Relaxed structures: PdSeS

One point defect at a time was put into PdSeS: S vacancy; S-on-Se antisite; Pd vacancy. The perfect cell has 24 atoms. Its lattice was held, and the atoms relaxed.

A neutral S vacancy in PdSeS (Pca21), 24-atom cell, relaxed in rev-vdW-DF2 (VASP):
23
Lattice="-5.7772 5.6859 0 5.7772 5.6859 0 0 -5.6859 -7.3753" pbc="T T T"
Pd 2.858 1.494 -7.259
Pd -0.025 4.141 -7.133
Se -0.405 1.081 -6.985
Se 2.201 -0.8 -6.665
Se 5.139 0.811 -6.674
Se -3.472 -0.79 -6.597
S 2.18 2.032 -4.422
S -0.694 3.595 -4.438
S -0.687 -2.079 -4.338
S -3.592 2.017 -4.344
Pd -0.019 1.407 -3.803
Pd -2.894 4.202 -3.765
Pd 2.878 4.205 -3.741
Pd -0.01 7.115 -3.742
Se 0.63 -0.846 -2.962
Se -2.264 0.797 -2.96
Se 0.608 4.825 -2.99
Se -2.278 6.49 -3.018
S 0.694 2.063 -0.632
S -2.263 3.629 -0.625
S 3.624 3.635 -0.583
Pd -0.001 4.282 -0.151
Pd -2.882 7.18 -0.014

A neutral S-on-Se antisite in PdSeS (Pca21), 24-atom cell, relaxed in rev-vdW-DF2 (VASP):
24
Lattice="-5.7772 5.6859 0 5.7772 5.6859 0 0 -5.6859 -7.3753" pbc="T T T"
Pd -2.912 1.463 -7.37
S 2.232 -0.812 -6.825
Se -3.535 -0.832 -6.659
Se -0.633 0.804 -6.67
Se 5.115 0.803 -6.646
S -0.671 -2.045 -4.357
S -3.565 2.081 -4.368
S 2.217 2.06 -4.357
S -0.684 3.64 -4.358
Pd 0.021 1.47 -3.742
Pd -2.868 4.236 -3.719
Pd 2.909 4.236 -3.742
Pd 0.022 7.158 -3.732
Se 0.653 -0.804 -2.987
Se -2.24 0.831 -3.002
Se 0.651 4.877 -2.994
Se -2.236 6.511 -2.981
S 0.664 7.743 -0.666
S 0.677 2.031 -0.639
S -2.186 3.595 -0.615
S 3.52 3.658 -0.608
Pd 2.859 7.093 -0.05
Pd 0.027 4.215 -0.035
Pd -0.036 9.905 -0.006

A neutral Pd vacancy in PdSeS (Pca21), 24-atom cell, relaxed in rev-vdW-DF2 (VASP):
23
Lattice="-5.7772 5.6859 0 5.7772 5.6859 0 0 -5.6859 -7.3753" pbc="T T T"
Se -3.552 -0.826 -6.666
Se 2.257 -0.821 -6.651
Se -0.629 0.834 -6.647
Se 5.13 0.805 -6.639
S -0.739 -2.021 -4.554
S -3.532 2.082 -4.466
S 2.235 2.018 -4.254
S -0.607 3.685 -4.175
Pd -2.86 4.235 -3.768
Pd 0.019 1.46 -3.694
Pd 2.895 4.234 -3.723
Se 0.589 -0.898 -3.16
Se -2.292 0.866 -3.079
Se -2.202 6.478 -2.96
Se 0.676 4.886 -2.796
S 0.65 2.027 -0.676
S -2.229 3.619 -0.657
S 3.568 3.637 -0.67
S 0.677 7.741 -0.672
Pd -0.018 4.221 -0.028
Pd -2.91 7.144 -0.032
Pd 2.871 7.143 -0.017
Pd -0.021 9.908 -0.041
